Relaxed structures: In5GaAs6

In In5GaAs6, a fraction x of the As atoms was replaced by Sb. Every composition used one cell of 12 atoms with 6 of these sites, and the atoms and the lattice relaxed.

In5GaAs6 (Cm), relaxed in r2SCAN (VASP):
{"group": "Cm", "cell": {"a": 18.59, "b": 4.269, "c": 8.545, "beta": 103.29}, "sites": [["As", "2a", 0.0025, 0, 0.9989], ["As", "2a", 0.1706, 0.5, 0.3467], ["As", "2a", 0.1715, 0.5, 0.8243], ["As", "2a", 0.3242, 0, 0.6635], ["As", "2a", 0.3342, 0, 0.1654], ["As", "2a", 0.4976, 0.5, 0.5015], ["Ga", "2a", 0.2493, 0.5, 0.6247], ["In", "2a", 0.0843, 0, 0.2973], ["In", "2a", 0.0863, 0, 0.7883], ["In", "2a", 0.2502, 0.5, 0.125], ["In", "2a", 0.413, 0, 0.462], ["In", "2a", 0.4163, 0, 0.9524]]}

In5GaAs6 (Cm), relaxed in PBEsol (VASP):
{"group": "Cm", "cell": {"a": 18.528, "b": 4.259, "c": 8.528, "beta": 103.32}, "sites": [["As", "2a", 0.0025, 0, 0.9988], ["As", "2a", 0.1705, 0.5, 0.3466], ["As", "2a", 0.1715, 0.5, 0.8245], ["As", "2a", 0.3243, 0, 0.6635], ["As", "2a", 0.3343, 0, 0.1653], ["As", "2a", 0.4976, 0.5, 0.5015], ["Ga", "2a", 0.2494, 0.5, 0.6249], ["In", "2a", 0.0842, 0, 0.2971], ["In", "2a", 0.0863, 0, 0.7884], ["In", "2a", 0.2501, 0.5, 0.1252], ["In", "2a", 0.4129, 0, 0.462], ["In", "2a", 0.4163, 0, 0.9521]]}

In5GaAs6 (Cm), relaxed in TPSS (VASP):
{"group": "Cm", "cell": {"a": 18.737, "b": 4.306, "c": 8.62, "beta": 103.31}, "sites": [["As", "2a", 0.0025, 0, 0.9988], ["As", "2a", 0.1705, 0.5, 0.3465], ["As", "2a", 0.1716, 0.5, 0.8243], ["As", "2a", 0.324, 0, 0.6633], ["As", "2a", 0.3344, 0, 0.1656], ["As", "2a", 0.4977, 0.5, 0.5017], ["Ga", "2a", 0.2491, 0.5, 0.6244], ["In", "2a", 0.0842, 0, 0.2973], ["In", "2a", 0.0864, 0, 0.7885], ["In", "2a", 0.2503, 0.5, 0.1251], ["In", "2a", 0.413, 0, 0.4624], ["In", "2a", 0.4162, 0, 0.9519]]}

In5GaAs6 (Cm), relaxed in AM05 (SIESTA):
{"group": "Cm", "cell": {"a": 18.666, "b": 4.29, "c": 8.587, "beta": 103.31}, "sites": [["As", "2a", 0.0021, 0, 0.4986], ["As", "2a", 0.1658, 0.5, 0.8343], ["As", "2a", 0.1754, 0.5, 0.3364], ["As", "2a", 0.3287, 0, 0.1753], ["As", "2a", 0.3296, 0, 0.654], ["As", "2a", 0.4977, 0.5, 0.0012], ["Ga", "2a", 0.2506, 0, 0.3752], ["In", "2a", 0.0838, 0.5, 0.0474], ["In", "2a", 0.0867, 0.5, 0.5379], ["In", "2a", 0.2499, 0, 0.8749], ["In", "2a", 0.4138, 0.5, 0.2114], ["In", "2a", 0.4158, 0.5, 0.7034]]}

In5GaSbAs5 (Cm), relaxed in r2SCAN (VASP):
{"group": "Cm", "cell": {"a": 18.807, "b": 4.32, "c": 8.665, "beta": 103.32}, "sites": [["As", "2a", 0.1713, 0.5, 0.351], ["As", "2a", 0.1747, 0.5, 0.822], ["As", "2a", 0.3236, 0, 0.6577], ["As", "2a", 0.3311, 0, 0.1691], ["As", "2a", 0.4978, 0.5, 0.5021], ["Ga", "2a", 0.2508, 0.5, 0.6225], ["In", "2a", 0.0874, 0, 0.3098], ["In", "2a", 0.0908, 0, 0.7798], ["In", "2a", 0.2483, 0.5, 0.1267], ["In", "2a", 0.4071, 0, 0.9487], ["In", "2a", 0.4141, 0, 0.4617], ["Sb", "2a", 0.0028, 0, 0.999]]}

In5GaSbAs5 (Cm), relaxed in PBEsol (VASP):
{"group": "Cm", "cell": {"a": 18.72, "b": 4.309, "c": 8.641, "beta": 103.34}, "sites": [["As", "2a", 0.0023, 0, 0.4977], ["As", "2a", 0.1689, 0.5, 0.8311], ["As", "2a", 0.1764, 0.5, 0.3423], ["As", "2a", 0.3253, 0, 0.1778], ["As", "2a", 0.3288, 0, 0.6493], ["Ga", "2a", 0.249, 0, 0.3774], ["In", "2a", 0.0859, 0.5, 0.5384], ["In", "2a", 0.0927, 0.5, 0.0515], ["In", "2a", 0.2518, 0, 0.8734], ["In", "2a", 0.4092, 0.5, 0.2199], ["In", "2a", 0.4127, 0.5, 0.6902], ["Sb", "2a", 0.4972, 0.5, 0.0009]]}

In5GaSbAs5 (Cm), relaxed in AM05 (SIESTA):
{"group": "Cm", "cell": {"a": 18.867, "b": 4.34, "c": 8.7, "beta": 103.33}, "sites": [["As", "2a", 0.1712, 0.5, 0.3502], ["As", "2a", 0.1743, 0.5, 0.8225], ["As", "2a", 0.324, 0, 0.6581], ["As", "2a", 0.3312, 0, 0.169], ["As", "2a", 0.4979, 0.5, 0.5018], ["Ga", "2a", 0.2509, 0.5, 0.6228], ["In", "2a", 0.0873, 0, 0.3089], ["In", "2a", 0.0904, 0, 0.7802], ["In", "2a", 0.2484, 0.5, 0.1266], ["In", "2a", 0.4076, 0, 0.9491], ["In", "2a", 0.4142, 0, 0.4616], ["Sb", "2a", 0.0026, 0, 0.999]]}

In5GaSb3As3 (Cm), relaxed in r2SCAN (VASP):
{"group": "Cm", "cell": {"a": 19.297, "b": 4.435, "c": 8.856, "beta": 103.25}, "sites": [["As", "2a", 0.1708, 0.5, 0.8371], ["As", "2a", 0.3264, 0, 0.655], ["As", "2a", 0.3285, 0, 0.1726], ["Ga", "2a", 0.2575, 0, 0.3776], ["In", "2a", 0.0877, 0.5, 0.037], ["In", "2a", 0.0904, 0.5, 0.5521], ["In", "2a", 0.2498, 0, 0.8764], ["In", "2a", 0.4058, 0.5, 0.6997], ["In", "2a", 0.4083, 0.5, 0.2072], ["Sb", "2a", 0.1783, 0.5, 0.3374], ["Sb", "2a", 0.4965, 0.5, 0.9959], ["Sb", "2a", 0.4999, 0.5, 0.5021]]}

In5GaSb3As3 (Cm), relaxed in PBEsol (VASP):
{"group": "Cm", "cell": {"a": 19.187, "b": 4.42, "c": 8.825, "beta": 103.28}, "sites": [["As", "2a", 0.1714, 0.5, 0.8277], ["As", "2a", 0.1736, 0.5, 0.345], ["As", "2a", 0.3292, 0, 0.1628], ["Ga", "2a", 0.2426, 0.5, 0.6228], ["In", "2a", 0.0916, 0, 0.7928], ["In", "2a", 0.0941, 0, 0.3001], ["In", "2a", 0.2502, 0.5, 0.1237], ["In", "2a", 0.4096, 0, 0.448], ["In", "2a", 0.4123, 0, 0.9628], ["Sb", "2a", 0.0001, 0, 0.4978], ["Sb", "2a", 0.0034, 0, 0.004], ["Sb", "2a", 0.3218, 0, 0.6627]]}

In5GaSb3As3 (Cm), relaxed in TPSS (VASP):
{"group": "Cm", "cell": {"a": 19.406, "b": 4.469, "c": 8.922, "beta": 103.28}, "sites": [["As", "2a", 0.1714, 0.5, 0.8274], ["As", "2a", 0.1737, 0.5, 0.3457], ["As", "2a", 0.3294, 0, 0.1626], ["Ga", "2a", 0.2427, 0.5, 0.6233], ["In", "2a", 0.0914, 0, 0.7922], ["In", "2a", 0.094, 0, 0.3003], ["In", "2a", 0.2502, 0.5, 0.1238], ["In", "2a", 0.4095, 0, 0.4482], ["In", "2a", 0.4125, 0, 0.9623], ["Sb", "2a", 0.0036, 0, 0.0039], ["Sb", "2a", 0.3217, 0, 0.6626], ["Sb", "2a", 0.4999, 0.5, 0.4976]]}

In5GaSb3As3 (Cm), relaxed in AM05 (SIESTA):
{"group": "Cm", "cell": {"a": 19.342, "b": 4.45, "c": 8.888, "beta": 103.27}, "sites": [["As", "2a", 0.1706, 0.5, 0.8368], ["As", "2a", 0.3267, 0, 0.6555], ["As", "2a", 0.3286, 0, 0.1721], ["Ga", "2a", 0.2572, 0, 0.3773], ["In", "2a", 0.0876, 0.5, 0.0373], ["In", "2a", 0.0901, 0.5, 0.5517], ["In", "2a", 0.2498, 0, 0.8761], ["In", "2a", 0.4063, 0.5, 0.7004], ["In", "2a", 0.4086, 0.5, 0.2071], ["Sb", "2a", 0.1779, 0.5, 0.3374], ["Sb", "2a", 0.4968, 0.5, 0.9964], ["Sb", "2a", 0.4998, 0.5, 0.502]]}

In5GaSb5As (Cm), relaxed in PBEsol (VASP):
{"group": "Cm", "cell": {"a": 19.577, "b": 4.519, "c": 9.062, "beta": 103.39}, "sites": [["As", "2a", 0.3247, 0, 0.6635], ["Ga", "2a", 0.2566, 0.5, 0.6279], ["In", "2a", 0.0819, 0, 0.297], ["In", "2a", 0.0882, 0, 0.7866], ["In", "2a", 0.2499, 0.5, 0.1271], ["In", "2a", 0.4089, 0, 0.4717], ["In", "2a", 0.4128, 0, 0.9387], ["Sb", "2a", 0.0015, 0, 0.9937], ["Sb", "2a", 0.1707, 0.5, 0.3496], ["Sb", "2a", 0.1745, 0.5, 0.8242], ["Sb", "2a", 0.3354, 0, 0.1664], ["Sb", "2a", 0.4951, 0.5, 0.5038]]}

In5GaSb5As (Cm), relaxed in AM05 (SIESTA):
{"group": "Cm", "cell": {"a": 19.741, "b": 4.551, "c": 9.125, "beta": 103.36}, "sites": [["As", "2a", 0.1748, 0.5, 0.3364], ["Ga", "2a", 0.2437, 0, 0.372], ["In", "2a", 0.0871, 0.5, 0.0604], ["In", "2a", 0.0907, 0.5, 0.5291], ["In", "2a", 0.2502, 0, 0.8734], ["In", "2a", 0.4123, 0.5, 0.213], ["In", "2a", 0.4178, 0.5, 0.7031], ["Sb", "2a", 0.0046, 0, 0.4964], ["Sb", "2a", 0.1649, 0.5, 0.8337], ["Sb", "2a", 0.326, 0, 0.1757], ["Sb", "2a", 0.3293, 0, 0.6509], ["Sb", "2a", 0.4987, 0.5, 0.0058]]}

In5GaSb6 (Cm), relaxed in AM05 (SIESTA):
{"group": "Cm", "cell": {"a": 19.997, "b": 4.601, "c": 9.209, "beta": 103.33}, "sites": [["Ga", "2a", 0.2497, 0.5, 0.6251], ["In", "2a", 0.0841, 0, 0.2962], ["In", "2a", 0.0859, 0, 0.7889], ["In", "2a", 0.25, 0.5, 0.1251], ["In", "2a", 0.4136, 0, 0.4617], ["In", "2a", 0.4163, 0, 0.953], ["Sb", "2a", 0.0021, 0, 0.9988], ["Sb", "2a", 0.1699, 0.5, 0.345], ["Sb", "2a", 0.1707, 0.5, 0.8255], ["Sb", "2a", 0.3256, 0, 0.6639], ["Sb", "2a", 0.3341, 0, 0.1657], ["Sb", "2a", 0.498, 0.5, 0.5012]]}
